Relaxed structures: Sc3In2N5

One point defect at a time was put into Sc3In2N5: N vacancy (site 1 of 3); In-on-Sc antisite (site 2 of 2). The perfect cell has 30 atoms. Its lattice was held, and the atoms relaxed.

A neutral N vacancy (site 1 of 3) in Sc3In2N5 (C2/m), 30-atom cell, relaxed in PBEsol (VASP):
29
Lattice="-5.2912 -4.8487 0.0065 -5.2912 4.8487 0.0065 3.8565 0 -6.8769" pbc="T T T"
Sc -1.44 -0.008 -6.844
Sc -1.44 3.24 -6.844
N -2.791 -1.616 -6.161
N 2.5 0 -6.168
N -2.774 1.616 -6.194
In 0.861 -1.72 -5.458
In -4.43 0.104 -5.452
In 0.975 1.616 -5.481
N -5.839 -1.614 -4.774
N -0.548 -0.002 -4.78
Sc -2.007 -1.514 -4.091
Sc -7.299 -0.102 -4.085
Sc -1.916 1.616 -4.124
N -3.324 -3.232 -3.46
N -3.354 0.012 -3.426
N -3.354 3.22 -3.426
Sc -4.805 -1.6 -2.779
Sc 0.486 -0.016 -2.785
Sc -4.712 1.616 -2.631
N -0.873 -1.633 -2.134
N -6.164 0.017 -2.128
N -0.88 1.616 -2.096
In -2.368 -0.028 -1.352
In -7.652 1.616 -1.404
In -7.66 -1.588 -1.345
N -3.906 -1.626 -0.701
N -9.197 0.009 -0.695
N -3.879 1.616 -0.678
Sc -5.318 -3.232 -0.14

A neutral In-on-Sc antisite (site 2 of 2) in Sc3In2N5 (C2/m), 30-atom cell, relaxed in PBEsol (VASP):
{"group": "C2/m", "cell": {"a": 10.582, "b": 9.697, "c": 7.884, "beta": 119.35}, "sites": [["In", "2a", 0, 0, 0], ["In", "4i", 0.2028, 0, 0.7977], ["In", "8j", 0.2007, 0.3336, 0.7969], ["N", "2c", 0, 0, 0.5], ["N", "4h", 0, 0.3321, 0.5], ["N", "4i", 0.0924, 0.5, 0.8996], ["N", "4i", 0.1999, 0, 0.3118], ["N", "8j", 0.0982, 0.1683, 0.8993], ["N", "8j", 0.1933, 0.3327, 0.3061], ["Sc", "4g", 0, 0.3337, 0], ["Sc", "4i", 0.099, 0.5, 0.399], ["Sc", "8j", 0.1, 0.1669, 0.4008]]}
